Relaxed structures: AlB3N4

In AlB3N4, one B atom in 12 was replaced by Si, Ga or Ge. All runs used one cell of 32 atoms, in which the atoms and the lattice relaxed.

AlB3N4 (P-43m), relaxed in mBEEF (VASP):
{"group": "P-43m", "cell": {"a": 3.814}, "sites": [["Al", "1b", 0.5, 0.5, 0.5], ["B", "3d", 0, 0, 0.5], ["N", "4e", 0.2321, 0.2321, 0.2321]]}

Si substituting for B in AlB3N4 (P-43m), 1 in 12, relaxed in r2SCAN (VASP):
{"group": "I-42m", "cell": {"a": 7.716, "c": 7.732}, "sites": [["Al", "8i", 0.2461, 0.2461, 0.5017], ["B", "2b", 0, 0, 0.5], ["B", "4c", 0, 0.5, 0], ["B", "16j", 0.0002, 0.2547, 0.7463], ["N", "8i", 0.1153, 0.1153, 0.3656], ["N", "8i", 0.1244, 0.1244, 0.8573], ["N", "16j", 0.1143, 0.3844, 0.1329], ["Si", "2a", 0, 0, 0]]}

Si substituting for B in AlB3N4 (P-43m), 1 in 12, relaxed in PBEsol (VASP):
{"group": "I-42m", "cell": {"a": 7.707, "c": 7.731}, "sites": [["Al", "8i", 0.2461, 0.2461, 0.5019], ["B", "2b", 0, 0, 0.5], ["B", "4c", 0, 0.5, 0], ["B", "16j", 0.0002, 0.2547, 0.7462], ["N", "8i", 0.1149, 0.1149, 0.3652], ["N", "8i", 0.1246, 0.1246, 0.8558], ["N", "16j", 0.1136, 0.3848, 0.1332], ["Si", "2a", 0, 0, 0]]}

Si substituting for B in AlB3N4 (P-43m), 1 in 12, relaxed in mBEEF (VASP):
{"group": "I-42m", "cell": {"a": 7.696, "c": 7.712}, "sites": [["Al", "8i", 0.2462, 0.2462, 0.5018], ["B", "2b", 0, 0, 0.5], ["B", "4c", 0, 0.5, 0], ["B", "16j", 0.0001, 0.2546, 0.7464], ["N", "8i", 0.1153, 0.1153, 0.3657], ["N", "8i", 0.1243, 0.1243, 0.8573], ["N", "16j", 0.1144, 0.3845, 0.1329], ["Si", "2a", 0, 0, 0]]}

Ga substituting for B in AlB3N4 (P-43m), 1 in 12, relaxed in r2SCAN (VASP):
{"group": "I-42m", "cell": {"a": 7.729, "c": 7.81}, "sites": [["Al", "8i", 0.2466, 0.2466, 0.5001], ["B", "2b", 0, 0, 0.5], ["B", "4c", 0, 0.5, 0], ["B", "16j", 0.0055, 0.2544, 0.7443], ["Ga", "2a", 0, 0, 0], ["N", "8i", 0.1145, 0.1145, 0.3679], ["N", "8i", 0.1326, 0.1326, 0.8451], ["N", "16j", 0.1118, 0.3828, 0.131]]}

Ga substituting for B in AlB3N4 (P-43m), 1 in 12, relaxed in PBEsol (VASP):
{"group": "I-42m", "cell": {"a": 7.718, "c": 7.805}, "sites": [["Al", "8i", 0.2468, 0.2468, 0.5004], ["B", "2b", 0, 0, 0.5], ["B", "4c", 0, 0.5, 0], ["B", "16j", 0.005, 0.2545, 0.7442], ["Ga", "2a", 0, 0, 0], ["N", "8i", 0.1142, 0.1142, 0.3674], ["N", "8i", 0.1324, 0.1324, 0.8442], ["N", "16j", 0.1111, 0.3832, 0.1315]]}

Ga substituting for B in AlB3N4 (P-43m), 1 in 12, relaxed in mBEEF (VASP):
{"group": "I-42m", "cell": {"a": 7.711, "c": 7.788}, "sites": [["Al", "8i", 0.2465, 0.2465, 0.5001], ["B", "2b", 0, 0, 0.5], ["B", "4c", 0, 0.5, 0], ["B", "16j", 0.0054, 0.2544, 0.7444], ["Ga", "2a", 0, 0, 0], ["N", "8i", 0.1145, 0.1145, 0.3677], ["N", "8i", 0.1324, 0.1324, 0.8454], ["N", "16j", 0.1119, 0.3828, 0.1311]]}

Ge substituting for B in AlB3N4 (P-43m), 1 in 12, relaxed in r2SCAN (VASP):
{"group": "I-42m", "cell": {"a": 7.742, "c": 7.781}, "sites": [["Al", "8i", 0.2453, 0.2453, 0.5019], ["B", "2b", 0, 0, 0.5], ["B", "4c", 0, 0.5, 0], ["B", "16j", 0.0021, 0.2558, 0.7444], ["Ge", "2a", 0, 0, 0], ["N", "8i", 0.1148, 0.1148, 0.3663], ["N", "8i", 0.1306, 0.1306, 0.849], ["N", "16j", 0.1127, 0.3839, 0.1318]]}

Ge substituting for B in AlB3N4 (P-43m), 1 in 12, relaxed in PBEsol (VASP):
{"group": "I-42m", "cell": {"a": 7.732, "c": 7.776}, "sites": [["Al", "8i", 0.2452, 0.2452, 0.5021], ["B", "2b", 0, 0, 0.5], ["B", "4c", 0, 0.5, 0], ["B", "16j", 0.002, 0.2558, 0.7444], ["Ge", "2a", 0, 0, 0], ["N", "8i", 0.1144, 0.1144, 0.3658], ["N", "8i", 0.1307, 0.1307, 0.848], ["N", "16j", 0.112, 0.3842, 0.1322]]}

Ge substituting for B in AlB3N4 (P-43m), 1 in 12, relaxed in mBEEF (VASP):
{"group": "I-42m", "cell": {"a": 7.718, "c": 7.761}, "sites": [["Al", "8i", 0.2454, 0.2454, 0.5019], ["B", "2b", 0, 0, 0.5], ["B", "4c", 0, 0.5, 0], ["B", "16j", 0.002, 0.2556, 0.7445], ["Ge", "2a", 0, 0, 0], ["N", "8i", 0.1149, 0.1149, 0.3663], ["N", "8i", 0.1304, 0.1304, 0.8492], ["N", "16j", 0.1128, 0.3839, 0.1319]]}
